Relaxed structures: MnFe2Ni9

Hydrostatic pressure was applied to MnFe2Ni9. The atoms and the lattice relaxed at each pressure.

MnFe2Ni9 (Cmmm), at 3 GPa, spin-polarized, relaxed in PBEsol (VASP):
{"group": "Cmmm", "cell": {"a": 4.925, "b": 14.77, "c": 3.48}, "sites": [["Fe", "4i", 0, 0.3338, 0], ["Mn", "2a", 0, 0, 0], ["Ni", "2b", 0, 0.5, 0], ["Ni", "4f", 0.25, 0.25, 0.5], ["Ni", "4i", 0, 0.1681, 0], ["Ni", "8q", 0.2477, 0.4156, 0.5]]}

MnFe2Ni9 (Cmmm), at 6 GPa, spin-polarized, relaxed in PBEsol (VASP):
{"group": "Cmmm", "cell": {"a": 4.905, "b": 14.708, "c": 3.465}, "sites": [["Fe", "4i", 0, 0.3338, 0], ["Mn", "2a", 0, 0, 0], ["Ni", "2b", 0, 0.5, 0], ["Ni", "4f", 0.25, 0.25, 0.5], ["Ni", "4i", 0, 0.168, 0], ["Ni", "8q", 0.2478, 0.4156, 0.5]]}

MnFe2Ni9 (Cmmm), at 9 GPa, spin-polarized, relaxed in PBEsol (VASP):
{"group": "Cmmm", "cell": {"a": 4.885, "b": 14.65, "c": 3.451}, "sites": [["Fe", "4i", 0, 0.3338, 0], ["Mn", "2a", 0, 0, 0], ["Ni", "2b", 0, 0.5, 0], ["Ni", "4f", 0.25, 0.25, 0.5], ["Ni", "4i", 0, 0.168, 0], ["Ni", "8q", 0.2479, 0.4157, 0.5]]}
